Relaxed structures: InGa3Al2P6

In InGa3Al2P6, one Al atom in 4 was replaced by Zn or Pb. All runs used one cell of 24 atoms, in which the atoms and the lattice relaxed.

Zn substituting for Al in InGa3Al2P6 (Pmm2), 1 in 4, relaxed in PBEsol (VASP):
24
Lattice="-3.8814 -0.0063 -5.5605 3.8814 -0.0063 -5.5605 0 -11.6218 -0.0136" pbc="T T T"
Ga 0 -7.838 -11.126
P 0.003 -5.817 -9.921
P 0.001 -9.734 -9.712
P 0.015 -1.922 -9.702
Al -1.941 -9.758 -8.344
Al 1.941 -9.769 -8.345
In -1.941 -5.807 -8.336
In 1.941 -5.797 -8.33
P -1.941 -7.884 -6.911
P 1.941 -7.889 -6.91
P -1.941 -3.747 -6.902
P 1.941 -3.731 -6.924
P -1.941 -0.021 -6.91
P 1.941 -0.032 -6.921
Ga 0 -7.831 -5.566
Ga 0.023 -3.776 -5.576
Ga 3.858 -3.776 -5.576
Ga 0.021 -0.028 -5.554
Ga 3.86 -0.028 -5.554
P -0.003 -5.811 -4.361
P -0.001 -9.728 -4.151
P -0.015 -1.915 -4.141
Zn -1.941 -1.875 -2.806
Al 1.941 -1.887 -2.81

Pb substituting for Al in InGa3Al2P6 (Pmm2), 1 in 4, relaxed in PBEsol (VASP):
24
Lattice="-3.9603 -0.0044 -5.5834 3.9603 -0.0044 -5.5834 0 -11.7896 -0.0093" pbc="T T T"
P -0.013 -5.93 -9.927
P -0.301 -1.945 -9.909
P -0.006 -9.837 -9.714
In -1.98 -5.909 -8.356
Al -1.98 -9.872 -8.346
Al -1.98 -1.919 -8.274
P -1.98 -11.779 -6.902
P 1.98 -11.616 -6.907
P -1.98 -7.992 -6.903
P 1.98 -7.993 -6.909
P 1.98 -3.985 -6.911
P -1.98 -3.826 -6.881
Ga 0.033 -11.725 -5.583
Ga 3.928 -11.725 -5.583
Ga 0.009 -7.942 -5.588
Ga 3.951 -7.942 -5.588
Ga 0.035 -3.926 -5.601
Ga 3.926 -3.926 -5.601
P 0.013 -5.925 -4.344
P 0.301 -1.941 -4.325
P 0.006 -9.832 -4.13
Pb -1.98 -1.904 -2.953
Al -1.98 -9.804 -2.81
In -1.98 -5.979 -2.834
